Relaxed structures: NbSi2

The amount of V in NbSi2 was varied, by putting it in place of one Nb atom in cells of 27 and 18 atoms. In each cell the atoms and the lattice relaxed.

V substituting for Nb in NbSi2 (P6222), 11.1% V, relaxed in PBEsol (VASP):
27
Lattice="4.7475 0.0074 6.5508 -2.3673 4.1003 6.5508 -2.3802 -4.1078 6.5508" pbc="T T T"
Si -0.026 1.333 3.231
Si -0.003 -1.307 3.274
Nb -1.189 -2.054 5.455
Si 1.138 -0.649 5.457
Si -1.133 0.655 5.458
Si -1.268 -3.43 7.641
Nb 1.188 -2.052 7.642
Si -1.157 -0.668 7.643
Si 3.605 -0.612 7.646
Si 1.161 0.67 7.643
Nb -1.183 2.055 7.643
Si 0.001 -1.309 9.828
Nb -2.373 -0.003 9.83
Nb 2.37 -0.004 9.837
Si 0.007 1.31 9.829
Si 1.221 -3.415 12.048
Nb -1.199 -2.054 11.999
Si -3.621 -0.658 12.006
Si -1.133 0.651 12.011
Nb 1.193 2.056 12.017
Si 1.141 -0.689 12.054
V 1.185 -2.05 14.193
Si -1.108 -0.68 14.189
Si 1.143 0.624 14.195
Si 0.02 -1.335 16.339
Nb -2.37 -0.003 16.37
Si 0 1.301 16.38

V substituting for Nb in NbSi2 (P6222), 16.7% V, relaxed in PBEsol (VASP):
{"group": "C222", "cell": {"a": 4.72, "b": 8.22, "c": 13.072}, "sites": [["Nb", "2b", 0, 0.5, 0], ["Nb", "4k", 0.25, 0.25, 0.1687], ["Nb", "4k", 0.25, 0.25, 0.6654], ["Si", "4g", 0, 0.1607, 0], ["Si", "4h", 0, 0.1587, 0.5], ["Si", "8l", 0.2392, 0.0792, 0.832], ["Si", "8l", 0.2458, 0.0787, 0.3377], ["V", "2c", 0, 0.5, 0.5]]}
